Relaxed structures: La5P4As

In La5P4As, every P atom was replaced by N, Sb or Bi. Each began in the structure of La5P4As, and the atoms and the lattice relaxed within its symmetry.

La5P4As (Immm), relaxed in PBEsol (VASP):
{"group": "Immm", "cell": {"a": 4.245, "b": 6.004, "c": 21.224}, "sites": [["As", "2d", 0, 0.5, 0], ["La", "2a", 0, 0, 0], ["La", "4i", 0, 0, 0.1996], ["La", "4i", 0, 0, 0.3975], ["P", "4j", 0, 0.5, 0.2009], ["P", "4j", 0, 0.5, 0.3998]]}

La5N4As (Immm), unstable to distortion according to a learned potential, relaxed in PBEsol (VASP):
{"group": "Immm", "cell": {"a": 3.767, "b": 5.576, "c": 19.218}, "sites": [["As", "2d", 0, 0.5, 0], ["La", "2a", 0, 0, 0], ["La", "4i", 0, 0, 0.1957], ["La", "4i", 0, 0, 0.3815], ["N", "4j", 0, 0.5, 0.2029], ["N", "4j", 0, 0.5, 0.3928]]}

La5Sb4As (Immm), relaxed in PBEsol (VASP):
{"group": "Immm", "cell": {"a": 4.502, "b": 6.393, "c": 22.612}, "sites": [["As", "2d", 0, 0.5, 0], ["La", "2a", 0, 0, 0], ["La", "4i", 0, 0, 0.2011], ["La", "4i", 0, 0, 0.4063], ["Sb", "4j", 0, 0.5, 0.1971], ["Sb", "4j", 0, 0.5, 0.4]]}

La5Bi4As (Immm), relaxed in PBEsol (VASP):
{"group": "Immm", "cell": {"a": 4.551, "b": 6.477, "c": 22.927}, "sites": [["As", "2d", 0, 0.5, 0], ["Bi", "4j", 0, 0.5, 0.1962], ["Bi", "4j", 0, 0.5, 0.3999], ["La", "2a", 0, 0, 0], ["La", "4i", 0, 0, 0.2015], ["La", "4i", 0, 0, 0.4083]]}
